Relaxed structures: KSnP

In KSnP, every K atom was replaced by Na, Rb or Cs. Each began in the structure of KSnP, and the atoms and the lattice relaxed within its symmetry.

KSnP (R3m), relaxed in PBEsol (Quantum ESPRESSO):
{"group": "R3m", "cell": {"a": 3.956, "c": 19.083}, "sites": [["K", "3a", 0, 0, 0.0002], ["P", "3a", 0, 0, 0.2177], ["Sn", "3a", 0, 0, 0.484]]}

KSnP (R3m), relaxed in PBEsol+D3 (GPAW):
{"group": "R3m", "cell": {"a": 3.931, "c": 18.905}, "sites": [["K", "3a", 0, 0, 0.9986], ["P", "3a", 0, 0, 0.7825], ["Sn", "3a", 0, 0, 0.517]]}

KSnP (R3m), relaxed in HSE06 (VASP):
{"group": "R3m", "cell": {"a": 3.978, "c": 19.461}, "sites": [["K", "3a", 0, 0, 0.9996], ["P", "3a", 0, 0, 0.7835], ["Sn", "3a", 0, 0, 0.515]]}

KSnP (R3m), relaxed in LDA (SIESTA):
{"group": "R3m", "cell": {"a": 3.944, "c": 18.648}, "sites": [["K", "3a", 0, 0, 0.9996], ["P", "3a", 0, 0, 0.7813], ["Sn", "3a", 0, 0, 0.5172]]}

NaSnP (R3m), relaxed in PBEsol (Quantum ESPRESSO):
{"group": "R3m", "cell": {"a": 3.851, "c": 17.857}, "sites": [["Na", "3a", 0, 0, 0.9985], ["P", "3a", 0, 0, 0.2223], ["Sn", "3a", 0, 0, 0.4811]]}

NaSnP (R3m), relaxed in PBEsol+D3 (GPAW):
{"group": "R3m", "cell": {"a": 3.829, "c": 17.592}, "sites": [["Na", "3a", 0, 0, 0.0001], ["P", "3a", 0, 0, 0.7778], ["Sn", "3a", 0, 0, 0.5201]]}

NaSnP (R3m), relaxed in HSE06 (VASP):
{"group": "R3m", "cell": {"a": 3.867, "c": 18.04}, "sites": [["Na", "3a", 0, 0, 0.9979], ["P", "3a", 0, 0, 0.2217], ["Sn", "3a", 0, 0, 0.4823]]}

NaSnP (R3m), relaxed in LDA (SIESTA):
{"group": "R3m", "cell": {"a": 3.834, "c": 17.527}, "sites": [["Na", "3a", 0, 0, 0.0014], ["P", "3a", 0, 0, 0.7767], ["Sn", "3a", 0, 0, 0.52]]}

RbSnP (R3m), relaxed in PBEsol (Quantum ESPRESSO):
{"group": "R3m", "cell": {"a": 4.002, "c": 19.744}, "sites": [["P", "3a", 0, 0, 0.7841], ["Rb", "3a", 0, 0, 0.9993], ["Sn", "3a", 0, 0, 0.5147]]}

RbSnP (R3m), relaxed in PBEsol+D3 (GPAW):
{"group": "R3m", "cell": {"a": 3.968, "c": 19.606}, "sites": [["P", "3a", 0, 0, 0.7844], ["Rb", "3a", 0, 0, 0.9981], ["Sn", "3a", 0, 0, 0.5156]]}

RbSnP (R3m), relaxed in HSE06 (VASP):
{"group": "R3m", "cell": {"a": 4.024, "c": 20.161}, "sites": [["P", "3a", 0, 0, 0.2148], ["Rb", "3a", 0, 0, 0.0008], ["Sn", "3a", 0, 0, 0.4863]]}

RbSnP (R3m), relaxed in LDA (SIESTA):
{"group": "R3m", "cell": {"a": 3.99, "c": 19.347}, "sites": [["P", "3a", 0, 0, 0.2166], ["Rb", "3a", 0, 0, 0.0011], ["Sn", "3a", 0, 0, 0.4842]]}

CsSnP (R3m), relaxed in PBEsol (Quantum ESPRESSO):
{"group": "R3m", "cell": {"a": 4.053, "c": 20.386}, "sites": [["Cs", "3a", 0, 0, 0.9994], ["P", "3a", 0, 0, 0.7856], ["Sn", "3a", 0, 0, 0.5132]]}

CsSnP (R3m), relaxed in PBEsol+D3 (GPAW):
{"group": "R3m", "cell": {"a": 4.015, "c": 20.309}, "sites": [["Cs", "3a", 0, 0, 0.998], ["P", "3a", 0, 0, 0.786], ["Sn", "3a", 0, 0, 0.514]]}

CsSnP (R3m), relaxed in HSE06 (VASP):
{"group": "R3m", "cell": {"a": 4.08, "c": 20.944}, "sites": [["Cs", "3a", 0, 0, 0.9993], ["P", "3a", 0, 0, 0.7868], ["Sn", "3a", 0, 0, 0.5121]]}

CsSnP (R3m), relaxed in LDA (SIESTA):
{"group": "R3m", "cell": {"a": 4.045, "c": 20.015}, "sites": [["Cs", "3a", 0, 0, 0.9989], ["P", "3a", 0, 0, 0.785], ["Sn", "3a", 0, 0, 0.5141]]}

RbSnP (R3m), held on the lattice of KSnP, relaxed in r2SCAN (VASP):
{"group": "R3m", "cell": {"a": 3.994, "c": 19.316}, "sites": [["P", "3a", 0, 0, 0.2154], ["Rb", "3a", 0, 0, 0.0022], ["Sn", "3a", 0, 0, 0.4844]]}

RbSnP (R3m), held on the lattice of KSnP, relaxed in PBEsol (Quantum ESPRESSO):
{"group": "R3m", "cell": {"a": 3.956, "c": 19.084}, "sites": [["P", "3a", 0, 0, 0.7836], ["Rb", "3a", 0, 0, 0.9983], ["Sn", "3a", 0, 0, 0.5162]]}

RbSnP (R3m), held on the lattice of KSnP, relaxed in PBEsol+D3 (GPAW):
{"group": "R3m", "cell": {"a": 3.931, "c": 18.907}, "sites": [["P", "3a", 0, 0, 0.7837], ["Rb", "3a", 0, 0, 0.9975], ["Sn", "3a", 0, 0, 0.5169]]}

RbSnP (R3m), held on the lattice of KSnP, relaxed in HSE06 (VASP):
{"group": "R3m", "cell": {"a": 3.978, "c": 19.46}, "sites": [["P", "3a", 0, 0, 0.7848], ["Rb", "3a", 0, 0, 0.9981], ["Sn", "3a", 0, 0, 0.5152]]}

RbSnP (R3m), held on the lattice of KSnP, relaxed in LDA (SIESTA):
{"group": "R3m", "cell": {"a": 3.944, "c": 18.648}, "sites": [["P", "3a", 0, 0, 0.7828], ["Rb", "3a", 0, 0, 0.9981], ["Sn", "3a", 0, 0, 0.5173]]}
